Cubic Pr4CoCd from first principles

The starting structure is that of Dy4RhIn (F-43m), with Dy replaced by Pr, Rh replaced by Co, and In replaced by Cd.

Method
VASP relaxed the atoms and the lattice in PBE, with PBE PAW potentials (Co, Cd, Pr_3), a 520 eV cutoff, Gaussian smearing of 0.1 eV and 3×3×3 k-points along the computed cell's own vectors. The spins are collinear and spin–orbit coupling is left out, so no moment has an orbital part. An atom's moment is the part within a sphere round it, so the atoms' moments needn't add up to the cell's.

Computing times, on virtual CPUs of a shared Intel Xeon server
Method | k-points | Work | Runs | Total CPU time
PBE (VASP) | 3×3×3 | 1 cell of 24 atoms, relaxed | 4 | 3.1 h
A total includes any relaxation, mostly from another method's geometry, and further runs for band edges, spin states, other properties or references, whose cells and meshes can differ.

The 4f electrons of Pr are frozen in the core, as in Pr³⁺, so no computed moment includes theirs. By Hund's rules the free ion has 3.2 μB, from spin and orbit together, and a crystal's field can lower that. The PBE formation energy is against the pure elements, each relaxed by the same method, and has no fitted corrections. In a test on known compounds, such values lay typically 0.05 eV per atom from measured enthalpies, and over 0.18 in one case of ten. It doesn't show whether the crystal is stable against other compounds.

Structure
The crystal is cubic (F-43m). Its 24-atom cell in POSCAR format:
Pr4CoCd
1.0
0 6.998 6.998
6.998 0 6.998
6.998 6.998 0
Co Cd Pr
4 4 16
Direct
0.9225 0.3592 0.3592
0.3592 0.3592 0.3592
0.3592 0.9225 0.3592
0.3592 0.3592 0.9225
0.9207 0.2378 0.9207
0.9207 0.9207 0.9207
0.9207 0.9207 0.2378
0.2378 0.9207 0.9207
0.6898 0.3102 0.3102
0.3102 0.3102 0.6898
0.6898 0.3102 0.6898
0.5607 0.5607 0.9393
0.1533 0.5401 0.1533
0.9393 0.5607 0.9393
0.5401 0.1533 0.1533
0.6898 0.6898 0.3102
0.9393 0.5607 0.5607
0.9393 0.9393 0.5607
0.5607 0.9393 0.9393
0.5607 0.9393 0.5607
0.1533 0.1533 0.5401
0.3102 0.6898 0.6898
0.3102 0.6898 0.3102
0.1533 0.1533 0.1533

Spin moments in μB, without the 4f electrons of Pr, in the same order of atoms:
PBE: 0.00 0.00 0.00 0.00 0.00 0.00 0.00 0.00 0.00 0.00 0.00 0.00 0.00 0.00 0.00 0.00 0.00 0.00 0.00 0.00 0.00 0.00 0.00 0.00

Results
Net spin moment of the 24-atom cell, without the 4f electrons of Pr: PBE gives 0.00 μB
Formation energy: PBE gives −0.175 eV/atom
Volume: PBE gives 28.56 Å³ per atom

In PBE the state given has no atom with a moment of 0.1 μB or more, and no gap or one of under 0.1 eV. Its spins started with sizes of 2.5 μB on Co. The crystal was first relaxed from a start with parallel spins, and two other patterns of signs were then tried at that geometry. Both ended with much the same moments as the first. An order that wasn't tried may lie lower. The relaxation kept the symmetry of the atoms and their starting spins. Any distortions of under 0.02 Å were then averaged out.